Relaxed structures from a DFT study of interstitial Ru in HfSiO4 (I41/amd)

They can include metastable forms and reference structures, such as a clean host or a free molecule. Learned potentials proposed many of the starting structures, and made any amorphous part.

A periodic cell (Hf16O64RuSi16, charge +5, net moment 3 μB), relaxed in DD-RSH-CAM:
97
Lattice="6.5812 -6.5812 5.9708 6.5812 6.5812 5.9708 -6.5812 -6.5812 5.9708" pbc="T T T"
Ru 1.637 0.1 1.488
O -1.169 -1.707 2.606
O 1.264 -1.387 2.645
Si -0.041 -1.591 3.747
Hf 3.431 1.691 3.818
O 3.34 -0.47 4.112
O 3.332 -2.885 4.189
O 0.077 -2.826 4.749
O -0.031 -0.377 4.786
Hf 0.031 -4.937 5.189
Si 3.298 -1.636 5.247
O -2.108 -4.858 5.516
O 2.073 1.626 5.538
O 4.451 -4.989 5.631
O 4.501 1.669 5.636
O 2.064 -4.96 5.651
O -4.6 -5.16 6.114
O 2.081 -1.637 6.294
O 4.501 -1.633 6.308
Hf 6.287 4.705 6.56
Si 3.257 -4.945 6.736
Si -3.083 -4.82 6.722
Hf -0.001 -1.659 6.725
Hf 6.575 -1.628 6.733
Si 3.246 1.641 6.664
O -0.057 -6.145 7.107
O -0.021 -3.742 7.108
O 6.405 -3.746 7.062
O 6.594 0.42 7.112
O 6.638 2.816 7.109
O 6.371 -6.201 7.189
O -3.097 -6.201 7.729
O 3.26 0.447 7.746
O 3.251 2.85 7.737
O 3.331 -6.145 7.811
O 3.295 -3.742 7.81
O -3.131 -3.746 7.857
Hf 3.252 -8.211 8.231
Si 0.017 -4.945 8.183
Si 6.358 -4.82 8.196
Hf 3.276 -1.659 8.193
Si 6.608 1.606 8.188
Hf -3.013 -8.458 8.359
O -1.103 -8.276 8.649
O 1.246 -8.201 8.617
O 5.347 -1.678 8.641
O 7.759 -1.706 8.611
O -1.227 -1.634 8.61
O 1.193 -1.637 8.624
O 7.875 -5.16 8.804
O 5.391 1.65 9.226
O -1.177 -4.989 9.287
O 1.21 -4.96 9.267
O 7.786 1.621 9.284
O 5.382 -4.858 9.402
Hf 3.364 1.655 9.533
Si 0.103 -8.241 9.727
Hf 3.243 -4.937 9.729
Si 6.562 -1.673 9.701
Si -0.024 -1.636 9.671
Hf 9.821 1.57 9.725
O 3.244 -9.471 10.111
O 3.31 -7.04 10.118
O 9.801 -2.872 10.115
O 9.821 -0.465 10.101
O 3.305 -0.377 10.132
O 3.197 -2.826 10.169
O -0.057 -2.885 10.73
O 0.054 -9.453 10.774
O 0.035 -7.046 10.788
O 6.611 -2.89 10.779
O -0.066 -0.47 10.806
O 6.545 -0.459 10.771
Hf -0.157 -11.472 11.1
Si 3.293 -8.254 11.188
Hf 0.034 -5.011 11.164
Si 9.752 -1.659 11.162
Si 3.315 -1.591 11.171
Hf 6.491 -4.926 11.356
O 2.069 -4.96 11.605
O 4.464 -4.931 11.663
O 4.508 -8.259 12.248
O 10.958 -1.694 12.24
O 2.096 -8.287 12.278
O 4.443 -1.707 12.313
O 8.609 -1.62 12.272
O 2.01 -1.386 12.273
Si 3.247 -4.976 12.701
Hf 6.603 -1.63 12.658
O 6.595 -6.134 13.144
O 6.604 -3.732 13.152
O 3.262 -6.161 13.777
O 3.217 -3.765 13.78
Hf 3.281 -8.21 14.156
Si 6.609 -4.94 14.225
O 5.354 -4.912 15.253
O 7.782 -4.955 15.351

A periodic cell (Hf16O64RuSi16, charge +4, net moment 2 μB), relaxed in DD-RSH-CAM:
97
Lattice="6.5812 -6.5812 5.9708 6.5812 6.5812 5.9708 -6.5812 -6.5812 5.9708" pbc="T T T"
Ru 1.631 0.139 1.498
O -1.18 -1.722 2.622
O 1.269 -1.423 2.672
Si -0.023 -1.601 3.738
Hf 3.422 1.682 3.799
O 3.341 -0.455 4.119
O 3.326 -2.872 4.173
O 0.071 -2.83 4.761
O -0.037 -0.387 4.791
Hf 0.028 -4.936 5.188
Si 3.297 -1.636 5.237
O -2.097 -4.858 5.521
O 2.072 1.626 5.542
O 2.062 -4.956 5.647
O 4.444 -4.971 5.623
O 4.496 1.665 5.634
O -4.581 -5.149 6.1
O 2.081 -1.636 6.291
O 4.498 -1.635 6.305
Hf 6.348 4.756 6.593
Si -3.07 -4.854 6.739
Si 3.255 -4.945 6.731
Hf -0.002 -1.659 6.72
Hf 6.573 -1.632 6.727
Si 3.247 1.64 6.665
O -0.047 -6.144 7.111
O -0.018 -3.741 7.113
O 6.402 -3.744 7.065
O 6.592 0.424 7.111
O 6.631 2.823 7.109
O 6.301 -6.208 7.19
O -3.03 -6.214 7.729
O 3.261 0.444 7.748
O 3.248 2.843 7.744
O 3.321 -6.145 7.806
O 3.29 -3.741 7.804
O -3.13 -3.747 7.852
Hf 3.262 -8.218 8.224
Si 0.018 -4.944 8.187
Si 6.341 -4.846 8.183
Hf 3.276 -1.66 8.199
Si 6.605 1.614 8.185
Hf -3.064 -8.412 8.317
O -1.124 -8.281 8.643
O 1.239 -8.205 8.617
O 5.352 -1.675 8.638
O 7.762 -1.699 8.61
O -1.223 -1.635 8.612
O 1.193 -1.636 8.625
O 7.846 -5.138 8.833
O 5.388 1.647 9.225
O -1.172 -4.971 9.294
O 1.211 -4.955 9.27
O 7.784 1.625 9.282
O 5.365 -4.853 9.398
Hf 3.359 1.647 9.551
Si 0.081 -8.24 9.719
Hf 3.244 -4.936 9.73
Si 6.566 -1.674 9.7
Si -0.022 -1.635 9.679
Hf 9.827 1.588 9.719
O 3.241 -9.475 10.114
O 3.306 -7.043 10.118
O 9.81 -2.87 10.115
O 9.832 -0.46 10.106
O 3.308 -0.39 10.131
O 3.204 -2.832 10.156
O -0.052 -2.872 10.742
O 0.047 -9.451 10.773
O 0.024 -7.041 10.782
O 6.617 -2.892 10.774
O -0.064 -0.454 10.797
O 6.551 -0.46 10.77
Hf -0.15 -11.479 11.118
Si 3.29 -8.257 11.188
Hf 0.027 -4.992 11.169
Si 9.778 -1.659 11.169
Si 3.293 -1.605 11.184
Hf 6.497 -4.932 11.337
O 2.071 -4.959 11.607
O 4.468 -4.936 11.664
O 10.984 -1.699 12.245
O 2.093 -8.282 12.278
O 4.504 -8.258 12.251
O 4.46 -1.727 12.293
O 8.62 -1.624 12.271
O 2.006 -1.442 12.252
Si 3.25 -4.971 12.703
Hf 6.597 -1.636 12.663
O 6.596 -6.136 13.141
O 6.609 -3.737 13.145
O 3.263 -6.16 13.778
O 3.226 -3.762 13.779
Hf 3.282 -8.215 14.161
Si 6.61 -4.94 14.224
O 7.784 -4.954 15.349
O 5.359 -4.915 15.255

A periodic cell (Hf16O64RuSi16, charge +3, net moment 1 μB), relaxed in DD-RSH-CAM:
97
Lattice="6.5812 -6.5812 5.9708 6.5812 6.5812 5.9708 -6.5812 -6.5812 5.9708" pbc="T T T"
Ru 1.637 0.119 1.488
O -1.202 -1.716 2.633
O 1.244 -1.5 2.663
Si -0.024 -1.616 3.731
Hf 3.399 1.666 3.76
O 3.326 -0.457 4.123
O 3.319 -2.868 4.168
O 0.049 -2.837 4.77
O -0.032 -0.4 4.789
Hf 0.022 -4.937 5.19
Si 3.292 -1.64 5.235
O -2.092 -4.853 5.521
O 2.067 1.626 5.545
O 2.061 -4.952 5.646
O 4.442 -4.952 5.617
O 4.488 1.653 5.624
O -4.576 -5.121 6.061
O 2.078 -1.643 6.292
O 4.493 -1.635 6.305
Hf 6.384 4.794 6.618
Si -3.088 -4.866 6.732
Si 3.258 -4.943 6.727
Hf -0.004 -1.658 6.718
Hf 6.572 -1.637 6.723
Si 3.248 1.637 6.662
O -0.034 -6.145 7.117
O -0.015 -3.741 7.116
O 6.408 -3.73 7.087
O 6.592 0.426 7.112
O 6.612 2.826 7.109
O 6.252 -6.175 7.168
O 3.249 2.838 7.746
O -2.978 -6.175 7.751
O 3.308 -6.145 7.802
O -3.134 -3.73 7.831
O 3.289 -3.741 7.802
O 3.259 0.442 7.75
Hf 3.263 -8.222 8.217
Si 0.016 -4.943 8.191
Si 6.363 -4.866 8.186
Hf 3.278 -1.658 8.201
Si 6.601 1.619 8.184
Hf -3.11 -8.369 8.301
O -1.14 -8.283 8.643
O 1.23 -8.214 8.62
O 5.354 -1.666 8.639
O 7.765 -1.69 8.612
O -1.219 -1.635 8.614
O 1.196 -1.643 8.626
O 7.85 -5.121 8.858
O 5.383 1.641 9.225
O -1.168 -4.952 9.301
O 1.213 -4.952 9.272
O 7.782 1.631 9.28
O 5.366 -4.852 9.398
Hf 3.348 1.643 9.569
Si 0.063 -8.245 9.718
Hf 3.252 -4.937 9.729
Si 6.568 -1.672 9.702
Si -0.018 -1.64 9.683
Hf 9.838 1.601 9.716
O 3.239 -9.471 10.115
O 3.299 -7.041 10.117
O 9.816 -2.871 10.11
O 3.225 -2.837 10.148
O 9.838 -0.459 10.111
O 3.306 -0.4 10.129
O 0.039 -9.453 10.779
O 0.018 -7.04 10.778
O -0.045 -2.868 10.75
O 6.617 -2.89 10.774
O -0.052 -0.457 10.795
O 6.556 -0.46 10.772
Hf -0.124 -11.497 11.158
Si 3.287 -8.253 11.187
Hf 0.017 -4.98 11.173
Si 9.792 -1.664 11.171
Si 3.298 -1.615 11.187
Hf 6.508 -4.938 11.32
O 2.073 -4.951 11.61
O 4.473 -4.941 11.664
O 4.501 -8.246 12.25
O 10.996 -1.701 12.246
O 2.09 -8.27 12.277
O 4.476 -1.716 12.286
O 8.626 -1.633 12.269
O 2.03 -1.5 12.255
Si 3.255 -4.962 12.705
Hf 6.593 -1.641 12.672
O 6.596 -6.139 13.139
O 6.607 -3.743 13.143
O 3.264 -6.156 13.778
O 3.243 -3.755 13.78
Hf 3.283 -8.219 14.165
Si 6.607 -4.944 14.227
O 7.788 -4.955 15.344
O 5.367 -4.928 15.265

A periodic cell (Hf16O64RuSi16, charge +2), relaxed in DD-RSH-CAM:
97
Lattice="6.5812 -6.5812 5.9708 6.5812 6.5812 5.9708 -6.5812 -6.5812 5.9708" pbc="T T T"
Ru 1.637 0.118 1.489
O -1.206 -1.714 2.645
O 1.236 -1.555 2.68
Si -0.02 -1.631 3.736
Hf 3.362 1.656 3.745
O 3.32 -0.454 4.128
O 3.311 -2.866 4.161
O 0.034 -2.846 4.787
O -0.035 -0.416 4.795
Hf 0.019 -4.94 5.198
Si 3.29 -1.643 5.229
O -2.079 -4.854 5.54
O 2.067 -4.952 5.643
O 4.452 -4.943 5.614
O 2.069 1.627 5.57
O 4.484 1.648 5.627
O -4.553 -5.058 5.946
O 2.077 -1.643 6.29
O 4.491 -1.639 6.301
Hf 6.434 4.823 6.644
Si -3.128 -4.867 6.721
Si 3.267 -4.945 6.721
Hf -0.007 -1.659 6.719
Hf 6.573 -1.641 6.716
Si 3.256 1.636 6.678
O -0.026 -6.147 7.121
O -0.012 -3.741 7.124
O 6.44 -3.727 7.092
O 6.586 0.425 7.115
O 6.599 2.824 7.112
O 6.237 -6.162 7.171
O -2.963 -6.162 7.747
O 3.3 -6.147 7.797
O -3.166 -3.727 7.826
O 3.286 -3.741 7.794
O 3.263 0.438 7.763
O 3.254 2.835 7.762
Hf 3.269 -8.228 8.214
Si 0.007 -4.945 8.197
Si 6.401 -4.867 8.198
Hf 3.281 -1.659 8.199
Si 6.591 1.62 8.189
Hf -3.159 -8.34 8.275
O -1.157 -8.279 8.634
O 1.223 -8.221 8.62
O 5.359 -1.664 8.634
O 7.769 -1.677 8.613
O -1.217 -1.639 8.617
O 1.197 -1.644 8.628
O 7.826 -5.058 8.973
O 5.376 1.636 9.235
O 1.207 -4.952 9.275
O -1.178 -4.942 9.304
O 7.78 1.631 9.279
O 5.353 -4.853 9.379
Hf 3.328 1.637 9.612
Si 0.044 -8.245 9.71
Hf 3.255 -4.941 9.721
Si 6.571 -1.668 9.7
Si -0.015 -1.644 9.69
Hf 9.849 1.611 9.712
O 3.242 -9.466 10.119
O 3.297 -7.04 10.117
O 9.826 -2.869 10.114
O 3.24 -2.846 10.131
O 9.846 -0.458 10.115
O 3.309 -0.416 10.123
O 0.029 -9.45 10.775
O 0.009 -7.039 10.774
O -0.037 -2.866 10.757
O 6.614 -2.885 10.77
O -0.046 -0.454 10.791
O 6.559 -0.459 10.772
Hf -0.088 -11.506 11.172
Si 3.284 -8.249 11.19
Hf 0.007 -4.971 11.176
Si 9.812 -1.664 11.179
Si 3.294 -1.631 11.182
Hf 6.528 -4.944 11.277
O 2.075 -4.95 11.61
O 4.48 -4.946 11.654
O 2.039 -1.555 12.239
O 2.086 -8.258 12.275
O 4.497 -8.245 12.255
O 4.481 -1.714 12.273
O 11.013 -1.697 12.255
O 8.633 -1.639 12.269
Si 3.264 -4.962 12.7
Hf 6.586 -1.647 12.676
O 6.592 -6.143 13.126
O 6.602 -3.746 13.126
O 3.27 -6.157 13.774
O 3.256 -3.757 13.777
Hf 3.282 -8.223 14.172
Si 6.599 -4.945 14.211
O 7.787 -4.954 15.319
O 5.371 -4.934 15.262

A periodic cell (Hf16O64RuSi16, charge +1, net moment 1 μB), relaxed in DD-RSH-CAM:
97
Lattice="6.5812 -6.5812 5.9708 6.5812 6.5812 5.9708 -6.5812 -6.5812 5.9708" pbc="T T T"
O -1.222 -1.715 2.632
O 1.182 -2.023 2.673
Ru 1.45 -0.017 2.919
Si -0.073 -1.763 3.746
Hf 3.373 1.74 3.746
O 3.343 -2.854 4.14
O 3.202 -0.428 4.145
O -0.049 -0.488 4.784
O -0.07 -2.899 4.859
Hf 0.009 -4.959 5.226
Si 3.271 -1.66 5.22
O 4.521 -4.973 5.642
O -2.076 -4.92 5.598
O 2.101 -4.928 5.631
O 4.493 1.649 5.632
O 2.08 1.657 5.612
O -4.5 -4.935 5.659
O 2.063 -1.672 6.285
O 4.484 -1.602 6.275
Si -3.255 -4.924 6.692
Si 3.305 -4.938 6.708
Hf -0.017 -1.658 6.74
Hf 6.571 -1.611 6.687
Si 3.277 1.646 6.703
Hf 6.562 4.87 6.696
O 6.487 -3.692 7.046
O 0.004 -6.139 7.127
O 0.006 -3.731 7.149
O 6.589 0.434 7.12
O 6.556 2.817 7.092
O 6.63 -6.139 7.305
O -3.154 -6.149 7.74
O 3.302 -6.136 7.793
O -3.247 -3.729 7.781
O 3.305 -3.725 7.773
O 3.275 0.44 7.775
O 3.279 2.852 7.774
Hf -3.208 -8.316 8.149
Hf 3.279 -8.226 8.197
Si 0.017 -4.937 8.205
Si 6.498 -4.773 8.203
Hf 3.284 -1.644 8.201
Si 6.583 1.633 8.198
O -1.185 -8.219 8.603
O 1.213 -8.214 8.606
O 7.778 -1.654 8.613
O -1.205 -1.616 8.635
O 1.201 -1.621 8.634
O 5.369 -1.649 8.615
O 7.775 -4.58 9.235
O -1.176 -4.928 9.295
O 1.215 -4.941 9.282
O 5.358 -4.85 9.312
O 5.378 1.641 9.263
O 7.788 1.647 9.271
Si 0.015 -8.216 9.68
Hf 3.274 -4.935 9.695
Si -0.001 -1.62 9.711
Si 6.575 -1.639 9.689
Hf 3.303 1.647 9.682
Hf 9.873 1.636 9.699
O 3.284 -9.432 10.109
O 3.298 -7.025 10.111
O 3.266 -2.85 10.105
O 9.905 -2.814 10.117
O 3.289 -0.438 10.117
O 9.863 -0.422 10.111
O 0.009 -9.424 10.739
O -0.001 -7.015 10.758
O -0.002 -2.839 10.775
O 6.565 -2.826 10.791
O 0.009 -0.429 10.814
O 6.582 -0.436 10.764
Hf 0.01 -11.487 11.142
Si 3.284 -8.229 11.187
Hf 0.009 -4.939 11.186
Hf 6.559 -4.892 11.221
Si 3.282 -1.65 11.181
Si 9.879 -1.613 11.191
O 4.495 -4.956 11.607
O 2.086 -4.945 11.606
O 4.503 -1.683 12.242
O 2.075 -8.231 12.256
O 4.482 -8.224 12.274
O 2.088 -1.658 12.276
O 8.671 -1.633 12.257
O 11.083 -1.622 12.262
Si 3.293 -4.97 12.675
Hf 6.596 -1.635 12.665
O 6.59 -6.135 13.082
O 6.581 -3.729 13.095
O 3.281 -6.162 13.754
O 3.323 -3.774 13.751
Hf 3.283 -8.22 14.171
Si 6.586 -4.939 14.166
O 5.385 -4.946 15.244
O 7.788 -4.934 15.247

A periodic cell (Hf16O64RuSi16), relaxed in DD-RSH-CAM:
97
Lattice="6.5812 -6.5812 5.9708 6.5812 6.5812 5.9708 -6.5812 -6.5812 5.9708" pbc="T T T"
Ru 1.774 0.195 1.645
O -1.199 -1.65 2.646
O 1.192 -1.889 2.699
Si -0.014 -1.711 3.746
Hf 3.375 1.627 3.713
O 3.331 -2.879 4.199
O 3.316 -0.467 4.21
O 0.019 -0.46 4.772
O -0.068 -2.876 4.857
Hf -0.06 -4.959 5.253
Si 3.297 -1.67 5.271
O -4.49 -4.578 5.424
O -2.148 -4.969 5.629
O 4.468 -4.926 5.633
O 2.065 1.626 5.609
O 4.487 1.641 5.643
O 2.054 -4.94 5.662
O 2.074 -1.678 6.317
O 4.496 -1.646 6.343
Si -3.421 -4.926 6.674
Si 3.272 -4.925 6.722
Hf -0.01 -1.67 6.731
Hf 6.581 -1.632 6.717
Si 3.263 1.639 6.699
Hf 6.519 4.868 6.715
O 6.508 -3.7 7.107
O 6.577 0.429 7.147
O 6.548 2.816 7.126
O 0.001 -6.152 7.161
O 6.33 -6.125 7.156
O -0.018 -3.743 7.152
O 3.301 -6.129 7.799
O -3.258 -3.732 7.792
O 3.287 -3.724 7.81
O 3.267 0.436 7.77
O 3.266 2.855 7.764
O -2.825 -6.16 7.915
Hf 3.299 -8.207 8.202
Si 0.01 -4.94 8.226
Si 6.459 -4.858 8.197
Hf 3.284 -1.631 8.231
Si 6.571 1.628 8.226
Hf -3.197 -8.289 8.315
O -1.142 -8.273 8.63
O 1.241 -8.224 8.64
O 7.779 -1.655 8.617
O -1.206 -1.646 8.649
O 1.197 -1.638 8.635
O 5.367 -1.655 8.657
O 7.792 -4.983 9.14
O 1.223 -4.94 9.291
O 5.354 -4.861 9.341
O 5.367 1.642 9.292
O 7.769 1.632 9.302
O -1.144 -4.875 9.353
Si 0.041 -8.222 9.711
Hf 3.264 -4.914 9.725
Si 6.587 -1.661 9.709
Si 0.003 -1.633 9.718
Hf 9.845 1.619 9.727
Hf 3.273 1.702 9.68
O 3.378 -9.359 10.058
O 3.293 -6.979 10.137
O 9.863 -2.868 10.117
O 9.857 -0.456 10.124
O 3.284 -0.408 10.124
O 3.242 -2.823 10.161
O -0.018 -9.417 10.777
O 0.013 -7.013 10.78
O 6.625 -2.882 10.764
O 0.026 -2.838 10.801
O 6.575 -0.463 10.793
O 0.009 -0.431 10.798
Hf -0.004 -11.487 11.14
Si 3.304 -8.206 11.187
Hf 6.563 -4.961 11.218
Hf 0.002 -4.938 11.21
Si 9.853 -1.664 11.188
Si 3.311 -1.597 11.21
O 2.078 -4.923 11.634
O 4.486 -4.942 11.634
O 2.087 -8.235 12.25
O 4.494 -8.209 12.279
O 4.514 -1.687 12.271
O 11.06 -1.669 12.259
O 8.658 -1.646 12.269
O 2.095 -1.511 12.305
Si 3.284 -4.954 12.709
Hf 6.59 -1.655 12.692
O 6.539 -6.156 13.081
O 6.567 -3.749 13.087
O 3.271 -6.163 13.771
O 3.291 -3.76 13.789
Hf 3.291 -8.256 14.179
Si 6.547 -4.954 14.158
O 7.759 -4.968 15.201
O 5.359 -4.945 15.252

A periodic cell (Hf16O64RuSi16, charge -1, net moment 1 μB), relaxed in DD-RSH-CAM:
97
Lattice="6.5812 -6.5812 5.9708 6.5812 6.5812 5.9708 -6.5812 -6.5812 5.9708" pbc="T T T"
Ru 1.517 0.166 1.386
O 1.214 -1.789 2.681
O -1.217 -1.673 2.651
Si -0.011 -1.657 3.722
Hf 3.255 1.649 3.746
O 3.299 -2.861 4.148
O 3.26 -0.454 4.14
O -0.031 -2.851 4.815
O 0.033 -0.441 4.786
Hf -0.009 -4.931 5.223
Si 3.282 -1.652 5.22
O -2.077 -4.918 5.623
O 2.056 -4.943 5.646
O 4.432 -4.891 5.576
O -4.452 -4.807 5.56
O 4.489 1.615 5.634
O 2.09 1.589 5.701
O 2.083 -1.668 6.296
O 4.487 -1.646 6.291
Hf 6.487 4.874 6.639
Si -3.273 -4.891 6.708
Si 3.28 -4.946 6.7
Hf 6.573 -1.689 6.722
Hf -0.008 -1.648 6.694
Si 3.308 1.613 6.734
O 6.118 -6.169 6.994
O -0.007 -6.145 7.143
O -0.006 -3.737 7.136
O 6.539 -3.724 7.143
O 6.586 0.403 7.138
O 6.54 2.798 7.099
O 3.279 -6.157 7.768
O -3.024 -6.124 7.806
O -3.261 -3.708 7.797
O 3.308 -3.749 7.779
O 3.321 0.413 7.811
O 3.3 2.829 7.795
Hf -3.263 -8.3 8.225
Hf 3.285 -8.24 8.204
Si 0.006 -4.939 8.218
Hf 3.291 -1.666 8.206
Si 6.575 1.619 8.196
Si 6.753 -4.926 8.263
O -1.193 -8.259 8.639
O 1.211 -8.246 8.634
O -1.217 -1.663 8.59
O 1.204 -1.691 8.606
O 5.365 -1.637 8.628
O 7.773 -1.659 8.654
O 5.445 -4.978 9.298
O -1.185 -4.928 9.308
O 1.23 -4.949 9.271
O 5.378 1.633 9.277
O 7.784 1.651 9.267
O 7.76 -4.486 9.544
Si 0.01 -8.257 9.71
Hf 3.352 -4.958 9.674
Si -0.013 -1.683 9.66
Si 6.555 -1.634 9.719
Hf 3.288 1.639 9.696
Hf 9.862 1.632 9.696
O 3.299 -9.424 10.096
O 3.284 -7.026 10.111
O 3.337 -2.879 10.086
O 9.892 -2.852 10.116
O 3.261 -0.468 10.144
O 9.846 -0.448 10.119
O -0.043 -2.887 10.734
O -0.019 -0.478 10.713
O -0.012 -9.456 10.782
O 0.004 -7.047 10.774
O 6.573 -0.407 10.767
O 6.454 -2.776 10.855
Hf -0.051 -11.556 11.229
Si 3.283 -8.232 11.183
Hf 0.004 -4.97 11.178
Hf 6.582 -4.892 11.21
Si 3.292 -1.701 11.187
Si 9.823 -1.659 11.185
O 2.083 -4.95 11.607
O 4.486 -4.952 11.604
O 2.077 -1.853 12.23
O 2.082 -8.244 12.265
O 4.489 -8.223 12.25
O 8.62 -1.663 12.255
O 11.007 -1.697 12.265
O 4.472 -1.649 12.288
Si 3.284 -4.964 12.676
Hf 6.554 -1.638 12.7
O 6.567 -6.164 13.113
O 6.571 -3.74 13.125
O 3.279 -6.167 13.751
O 3.323 -3.778 13.773
Hf 3.278 -8.234 14.178
Si 6.58 -4.961 14.186
O 7.793 -4.969 15.238
O 5.371 -4.962 15.256

A periodic cell (Hf16O64RuSi16, charge -2), relaxed in DD-RSH-CAM:
97
Lattice="6.5812 -6.5812 5.9708 6.5812 6.5812 5.9708 -6.5812 -6.5812 5.9708" pbc="T T T"
Ru 1.631 0.155 1.486
O -1.197 -1.647 2.626
O 1.205 -1.833 2.676
Si -0.011 -1.669 3.72
Hf 3.221 1.602 3.659
O 3.311 -2.884 4.172
O 3.265 -0.482 4.183
O -0.057 -2.858 4.819
O 0.042 -0.451 4.779
Hf -0.08 -4.942 5.245
Si 3.285 -1.68 5.247
O -2.186 -4.992 5.63
O 4.454 -4.917 5.596
O 4.489 1.6 5.629
O 2.045 -4.943 5.655
O 2.066 1.561 5.703
O 2.077 -1.694 6.311
O 4.489 -1.66 6.317
Si -3.53 -4.92 6.642
Si 3.282 -4.941 6.696
Hf -0.014 -1.653 6.695
Hf 6.577 -1.694 6.72
Si 3.3 1.601 6.712
Hf 6.515 4.874 6.654
O 6.234 -6.185 7.027
O -0.011 -6.152 7.15
O -0.036 -3.746 7.133
O 6.585 0.397 7.146
O 6.526 2.794 7.106
O 6.555 -3.727 7.154
O 3.286 -6.151 7.769
O -3.284 -3.729 7.767
O 3.31 -3.745 7.785
O 3.326 0.405 7.795
O 3.298 2.832 7.766
O -2.97 -6.181 7.889
Hf 3.305 -8.225 8.186
Si -0.007 -4.942 8.222
Hf 3.288 -1.653 8.223
Si 6.579 1.614 8.206
Hf -3.243 -8.289 8.262
Si 6.804 -4.919 8.278
O -1.171 -8.271 8.638
O 1.228 -8.257 8.645
O -1.215 -1.662 8.6
O 1.197 -1.696 8.607
O 5.364 -1.636 8.639
O 7.771 -1.661 8.653
O 5.461 -4.989 9.29
O -1.18 -4.919 9.321
O 1.229 -4.943 9.264
O 5.379 1.636 9.288
O 7.783 1.646 9.275
O 7.741 -4.41 9.566
Si 0.022 -8.263 9.717
Hf 3.355 -4.941 9.673
Si -0.012 -1.682 9.67
Si 6.556 -1.635 9.723
Hf 9.873 1.613 9.709
Hf 3.28 1.692 9.681
O 3.425 -9.347 10.019
O 3.28 -6.987 10.118
O 3.332 -2.858 10.1
O 9.904 -2.87 10.101
O 3.231 -0.45 10.14
O 9.845 -0.464 10.115
O -0.037 -2.885 10.744
O 0.009 -0.484 10.734
O -0.048 -9.451 10.79
O 0.01 -7.046 10.773
O 6.575 -0.406 10.771
O 6.432 -2.767 10.869
Si 3.3 -8.216 11.166
Hf -0.015 -4.969 11.18
Hf 6.577 -4.89 11.209
Si 3.285 -1.669 11.198
Si 9.833 -1.681 11.173
Hf 0.058 -11.564 11.266
O 2.118 -10.987 11.324
O 2.073 -4.935 11.614
O 4.477 -4.945 11.602
O 2.084 -8.241 12.236
O 2.071 -1.835 12.244
O 8.626 -1.675 12.245
O 4.491 -8.217 12.25
O 11.025 -1.69 12.252
O 4.472 -1.645 12.292
Si 3.277 -4.967 12.683
Hf 6.551 -1.645 12.704
O 6.531 -6.176 13.095
O 6.558 -3.75 13.124
O 3.27 -6.184 13.743
O 3.33 -3.787 13.783
Hf 3.278 -8.276 14.168
Si 6.557 -4.981 14.178
O 7.791 -5.021 15.187
O 5.366 -4.982 15.258

A periodic cell (Hf16O64RuSi16, charge -3, net moment 1 μB), relaxed in DD-RSH-CAM:
97
Lattice="6.5812 -6.5812 5.9708 6.5812 6.5812 5.9708 -6.5812 -6.5812 5.9708" pbc="T T T"
Ru 1.615 0.195 1.549
O -1.195 -1.646 2.636
O 1.212 -1.802 2.686
Hf 3.199 1.6 3.63
Si -0.009 -1.654 3.722
O 3.297 -2.89 4.178
O 3.267 -0.479 4.183
O -0.048 -2.85 4.817
O 0.035 -0.44 4.787
Hf -0.075 -4.937 5.24
Si 3.282 -1.678 5.236
O -2.18 -5.005 5.624
O 4.461 -4.927 5.597
O 4.498 1.595 5.649
O 2.045 -4.95 5.657
O 2.059 1.561 5.71
O 2.075 -1.688 6.308
O 4.486 -1.659 6.312
Si -3.531 -4.942 6.641
Hf 6.577 4.895 6.649
Si 3.287 -4.947 6.691
Hf 6.575 -1.684 6.712
Hf -0.014 -1.647 6.695
Si 3.299 1.598 6.712
O -0.009 -6.146 7.149
O 6.212 -6.15 7.076
O -0.039 -3.743 7.129
O 6.589 0.394 7.15
O 6.552 2.788 7.107
O 6.535 -3.699 7.173
O -3.275 -3.72 7.75
O 3.279 -6.148 7.774
O 3.308 -3.746 7.771
O 3.324 0.404 7.799
O 3.296 2.828 7.768
O -2.96 -6.158 7.91
Hf -3.254 -8.288 8.211
Hf 3.322 -8.227 8.177
Si -0.012 -4.936 8.223
Hf 3.29 -1.658 8.219
Si 6.588 1.616 8.205
Si 6.774 -4.883 8.302
O -1.163 -8.266 8.628
O 1.236 -8.257 8.647
O -1.219 -1.659 8.585
O 1.19 -1.7 8.606
O 5.366 -1.614 8.634
O 7.769 -1.655 8.658
O 5.441 -4.974 9.31
O -1.177 -4.916 9.323
O 1.23 -4.935 9.256
O 5.383 1.639 9.283
O 7.785 1.643 9.282
O 7.709 -4.355 9.581
Si 0.023 -8.268 9.715
Hf 3.345 -4.943 9.674
Si -0.025 -1.684 9.666
Si 6.551 -1.627 9.724
Hf 9.89 1.618 9.709
Hf 3.283 1.684 9.686
O 3.436 -9.351 10.014
O 3.288 -6.993 10.114
O 3.39 -2.867 10.055
O 9.904 -2.86 10.099
O 3.203 -0.474 10.137
O 9.842 -0.459 10.114
O -0.061 -2.893 10.724
O -0.019 -0.482 10.72
O -0.04 -9.455 10.792
O 0.008 -7.045 10.769
O 6.579 -0.397 10.769
O 6.407 -2.749 10.88
Si 3.302 -8.223 11.161
Hf -0.023 -4.955 11.183
Hf 6.571 -4.877 11.223
Si 3.264 -1.707 11.191
Si 9.839 -1.673 11.176
Hf 0.108 -11.592 11.318
O 2.136 -10.955 11.327
O 2.075 -4.974 11.599
O 4.474 -4.941 11.611
O 2.085 -8.238 12.229
O 4.495 -8.219 12.241
O 2.079 -2.114 12.17
O 8.62 -1.674 12.24
O 11.021 -1.665 12.26
O 4.462 -1.625 12.281
Si 3.268 -4.975 12.684
Hf 6.546 -1.636 12.709
O 6.536 -6.173 13.102
O 6.565 -3.747 13.131
O 3.264 -6.198 13.736
O 3.339 -3.81 13.796
Hf 3.274 -8.281 14.168
Si 6.561 -4.979 14.189
O 7.801 -5.025 15.191
O 5.366 -4.984 15.252
